Crystal record: ScTi6Mo (P-6m2)

ScTi6Mo was modelled from ScTi6Nb (P-6m2; itself made from ZrNi3 by substitution) by replacing Nb by Mo.

PBEsol: plane-wave DFT (Quantum ESPRESSO), gave the structure
PET-OMAD-S: machine-learned potential, relaxed for itself
r2SCAN+rVV10: meta-GGA DFT (VASP), at the PBEsol geometry
LDA: plane-wave DFT (VASP), relaxed for itself

Computing times, on virtual CPUs of a shared server
Method | k-points | One run
PBEsol (Quantum ESPRESSO) | 7×7×8 | 3.4 min on 8 CPUs
LDA (VASP) | 7×7×8 | not given
r2SCAN+rVV10 (VASP) | 7×7×8 | not given
PET-OMAD-S | n/a | under 1 s on 1 CPU
One run is the wall time to compute the 8-atom cell from scratch, at fixed geometry with those k-points, plus any analysis of its bands, orbitals and charges, which differs between methods.

A machine-learned potential finds that this structure, once disturbed, distorts and gains at least 8 meV per atom. The density of states is a broadened average over interpolated bands, and can be 20% or more from the value at the Fermi level itself.

The crystal is hexagonal (P-6m2). Its primitive cell in extended XYZ format, in Å:
8
Lattice="5.0184 0 -2.8974 -5.0184 0 -2.8974 0 4.6805 0" pbc="T T T"
Sc 1.673 2.34 -2.897
Ti -0.848 2.34 -1.469
Ti 3.391 0 -2.897
Ti 0.814 0 -4.385
Ti -3.322 2.34 -2.897
Ti -0.848 2.34 -4.326
Ti 0.814 0 -1.409
Mo -1.673 0 -2.897

Method | Formation energy (eV/atom) | Volume per atom (Å³) | Bulk modulus (GPa) | Density of states at E_F (states/eV per atom)
PBEsol | 0.097 | 17.01 | n/a | 1.33
PET-OMAD-S | 0.098 | 16.97 | 121 | n/a
r2SCAN+rVV10 | n/a | n/a | n/a | 1.19
LDA | 0.089 | 16.43 | n/a | 1.32

It has no band gap in PBEsol, and the states at the Fermi level are mainly Ti d.

At 0 K, PET-OMAD-S finds no imaginary vibration in a supercell of 64 atoms. In PBEsol it is unstable against its elements.